Computed properties of MgZnC2N4 (R-3m)

This crystal was modelled from MgCN2 (R-3m) by making a 1 + 1 superlattice of Mg and Zn (0001) planes.

HSE06: hybrid DFT (VASP), gave the structure
r2SCAN: meta-GGA DFT (VASP), relaxed for itself
RPA@r2SCAN: random-phase approximation (VASP), at the HSE06 geometry

Computing times, on virtual CPUs of a shared Intel Xeon server
Method | k-points | One run
HSE06 (VASP) | 5×5×5 | 5.6 min on 16 CPUs
r2SCAN (VASP) | 9×9×9 | 3.8 min on 2 CPUs
mTASK (VASP) | 9×9×9 | 4.7 min on 1 CPU
SCAN (VASP) | 9×9×9 | 8.1 min on 1 CPU
LC-ωPBE (VASP) | 5×5×5 | 3.6 min on 16 CPUs
RPA@r2SCAN (VASP) | n/a | 38 min on 16 CPUs
One run is the wall time to compute the 8-atom cell from scratch, at fixed geometry with those k-points, plus any analysis of its bands, orbitals and charges, which differs between methods. Semilocal runs correct the energies, forces and stresses of HSE06 (VASP) for a coarse k-mesh, and a single run's time leaves them out. The RPA's time for a cell covers about twenty starts of its program, on the primitive cell and several k-meshes, which count as one run.

The formation energy's elemental references include diamond-cubic C. The RPA's numerical error is about 5 meV per atom in a crystal with a clear gap and 15 in one without, or at times three times that, so it doesn't resolve smaller differences. The HSE06 k-mesh is coarse, which can put its gap about 0.05 eV off.

The crystal is trigonal (R-3m). Its primitive cell in POSCAR format:
MgZnC2N4
1.0
1.6351 -2.8322 0
-3.2703 0 0
0 -1.8881 -9.3707
C N Zn Mg
2 4 1 1
Direct
0.4997 0.7498 0.7505
0.5003 0.2502 0.2495
0.4126 0.7063 0.881
0.4134 0.2067 0.3799
0.5866 0.7933 0.6201
0.5874 0.2937 0.119
0 0 0
0 0.5 0.5

Mg has 6 N at 2.20 Å; Zn has 6 N at 2.19 Å.

Property | HSE06 | r2SCAN | RPA@r2SCAN
Band gap (eV) | 4.23 | 3.28 | n/a
Formation energy (eV/atom) | −0.363 | −0.486 | −0.335
Volume per atom (Å³) | 10.85 | 10.72 | n/a
Harmonic-mean electron mass (m_e) | 0.772 | 0.840 | n/a
Harmonic-mean hole mass (m_e) | n/a | 1.28 | n/a

In HSE06 the gap is indirect. LC-ωPBE typically makes a semiconductor's gap 4.5 eV too wide. The hybrid LC-ωPBE in the program VASP disagrees on the band gap, giving 9.58 eV.

At 0 K, the machine-learned potential PET-OMAD-S finds no imaginary vibration in a supercell of 32 atoms.